Relaxed structures: SnS2

Hydrostatic pressure was applied to SnS2. The atoms and the lattice relaxed at each pressure.

SnS2 (P-3m1), relaxed in LDA (ABINIT):
{"group": "P-3m1", "cell": {"a": 3.635, "c": 5.695}, "sites": [["S", "2d", "1/3", "2/3", 0.2578], ["Sn", "1a", 0, 0, 0]]}

SnS2 (P-3m1), at 1.5 GPa, relaxed in r2SCAN+D3(BJ) (VASP):
{"group": "P-3m1", "cell": {"a": 3.639, "c": 5.739}, "sites": [["S", "2d", "1/3", "2/3", 0.2546], ["Sn", "1a", 0, 0, 0]]}

SnS2 (P-3m1), at 1.5 GPa, relaxed in rev-vdW-DF2 (VASP):
{"group": "P-3m1", "cell": {"a": 3.668, "c": 5.66}, "sites": [["S", "2d", "1/3", "2/3", 0.2618], ["Sn", "1a", 0, 0, 0]]}

SnS2 (P-3m1), at 1.5 GPa, relaxed in LDA (ABINIT):
{"group": "P-3m1", "cell": {"a": 3.62, "c": 5.506}, "sites": [["S", "2d", "1/3", "2/3", 0.2665], ["Sn", "1a", 0, 0, 0]]}

SnS2 (P-3m1), at 1.5 GPa, relaxed in r2SCAN+rVV10 (VASP):
{"group": "P-3m1", "cell": {"a": 3.643, "c": 5.742}, "sites": [["S", "2d", "1/3", "2/3", 0.2549], ["Sn", "1a", 0, 0, 0]]}

SnS2 (P-3m1), at 3 GPa, relaxed in r2SCAN+D3(BJ) (VASP):
{"group": "P-3m1", "cell": {"a": 3.622, "c": 5.609}, "sites": [["S", "2d", "1/3", "2/3", 0.2603], ["Sn", "1a", 0, 0, 0]]}

SnS2 (P-3m1), at 3 GPa, relaxed in rev-vdW-DF2 (VASP):
{"group": "P-3m1", "cell": {"a": 3.651, "c": 5.529}, "sites": [["S", "2d", "1/3", "2/3", 0.2678], ["Sn", "1a", 0, 0, 0]]}

SnS2 (P-3m1), at 3 GPa, relaxed in LDA (ABINIT):
{"group": "P-3m1", "cell": {"a": 3.606, "c": 5.386}, "sites": [["S", "2d", "1/3", "2/3", 0.2722], ["Sn", "1a", 0, 0, 0]]}

SnS2 (P-3m1), at 4.5 GPa, relaxed in r2SCAN+D3(BJ) (VASP):
{"group": "P-3m1", "cell": {"a": 3.607, "c": 5.511}, "sites": [["S", "2d", "1/3", "2/3", 0.2647], ["Sn", "1a", 0, 0, 0]]}

SnS2 (P-3m1), at 4.5 GPa, relaxed in rev-vdW-DF2 (VASP):
{"group": "P-3m1", "cell": {"a": 3.636, "c": 5.432}, "sites": [["S", "2d", "1/3", "2/3", 0.2722], ["Sn", "1a", 0, 0, 0]]}

SnS2 (P-3m1), at 4.5 GPa, relaxed in LDA (ABINIT):
{"group": "P-3m1", "cell": {"a": 3.593, "c": 5.297}, "sites": [["S", "2d", "1/3", "2/3", 0.2766], ["Sn", "1a", 0, 0, 0]]}
